Relaxed structures: ZnSiN2

Shear strain was applied to ZnSiN2 between [0001] and [11-20]. The strain is the decrease of the right angle between them, in hundredths of a radian. Indices refer to the conventional cell of the ordered crystal (R-3m). Only the atoms relaxed in the strained cells.

ZnSiN2 (R-3m), +1.8% shear strain between [0001] and [11-20], relaxed in r2SCAN (VASP):
{"group": "P-1", "cell": {"a": 2.821, "b": 2.821, "c": 5.207, "alpha": 89.51, "beta": 74.79, "gamma": 60.0}, "sites": [["N", "2i", 0.4622, 0.7719, 0.2974], ["Si", "1g", 0, 0.5, 0.5], ["Zn", "1a", 0, 0, 0]]}

ZnSiN2 (R-3m), +1.8% shear strain between [0001] and [11-20], relaxed in PBEsol (Quantum ESPRESSO):
{"group": "P-1", "cell": {"a": 2.818, "b": 2.818, "c": 5.197, "alpha": 89.51, "beta": 74.78, "gamma": 60.0}, "sites": [["N", "2i", 0.4625, 0.7718, 0.2966], ["Si", "1g", 0, 0.5, 0.5], ["Zn", "1a", 0, 0, 0]]}

ZnSiN2 (R-3m), +1.8% shear strain between [0001] and [11-20], relaxed in LDA (SIESTA):
{"group": "P-1", "cell": {"a": 2.805, "b": 2.805, "c": 5.156, "alpha": 89.51, "beta": 74.73, "gamma": 60.0}, "sites": [["N", "2i", 0.4637, 0.7711, 0.2954], ["Si", "1g", 0, 0.5, 0.5], ["Zn", "1a", 0, 0, 0]]}

ZnSiN2 (R-3m), +3.6% shear strain between [0001] and [11-20], relaxed in r2SCAN (VASP):
{"group": "P-1", "cell": {"a": 2.821, "b": 2.821, "c": 5.183, "alpha": 89.01, "beta": 75.23, "gamma": 60.01}, "sites": [["N", "2i", 0.4557, 0.7781, 0.2975], ["Si", "1g", 0, 0.5, 0.5], ["Zn", "1a", 0, 0, 0]]}

ZnSiN2 (R-3m), +3.6% shear strain between [0001] and [11-20], relaxed in PBEsol (Quantum ESPRESSO):
{"group": "P-1", "cell": {"a": 2.818, "b": 2.818, "c": 5.173, "alpha": 89.01, "beta": 75.22, "gamma": 60.01}, "sites": [["N", "2i", 0.4559, 0.7782, 0.2967], ["Si", "1g", 0, 0.5, 0.5], ["Zn", "1a", 0, 0, 0]]}

ZnSiN2 (R-3m), +3.6% shear strain between [0001] and [11-20], relaxed in LDA (SIESTA):
{"group": "P-1", "cell": {"a": 2.805, "b": 2.805, "c": 5.132, "alpha": 89.01, "beta": 75.17, "gamma": 60.01}, "sites": [["N", "2i", 0.4575, 0.7771, 0.2955], ["Si", "1g", 0, 0.5, 0.5], ["Zn", "1a", 0, 0, 0]]}

ZnSiN2 (R-3m), +5.4% shear strain between [0001] and [11-20], relaxed in r2SCAN (VASP):
{"group": "P-1", "cell": {"a": 2.821, "b": 2.821, "c": 5.16, "alpha": 88.52, "beta": 75.67, "gamma": 60.02}, "sites": [["N", "2i", 0.4492, 0.7841, 0.2977], ["Si", "1g", 0, 0.5, 0.5], ["Zn", "1a", 0, 0, 0]]}

ZnSiN2 (R-3m), +5.4% shear strain between [0001] and [11-20], relaxed in PBEsol (Quantum ESPRESSO):
{"group": "P-1", "cell": {"a": 2.819, "b": 2.819, "c": 5.15, "alpha": 88.52, "beta": 75.66, "gamma": 60.02}, "sites": [["N", "2i", 0.4491, 0.7845, 0.2969], ["Si", "1g", 0, 0.5, 0.5], ["Zn", "1a", 0, 0, 0]]}

ZnSiN2 (R-3m), +5.4% shear strain between [0001] and [11-20], relaxed in LDA (SIESTA):
{"group": "P-1", "cell": {"a": 2.805, "b": 2.805, "c": 5.109, "alpha": 88.52, "beta": 75.61, "gamma": 60.02}, "sites": [["N", "2i", 0.4511, 0.7831, 0.2958], ["Si", "1g", 0, 0.5, 0.5], ["Zn", "1a", 0, 0, 0]]}
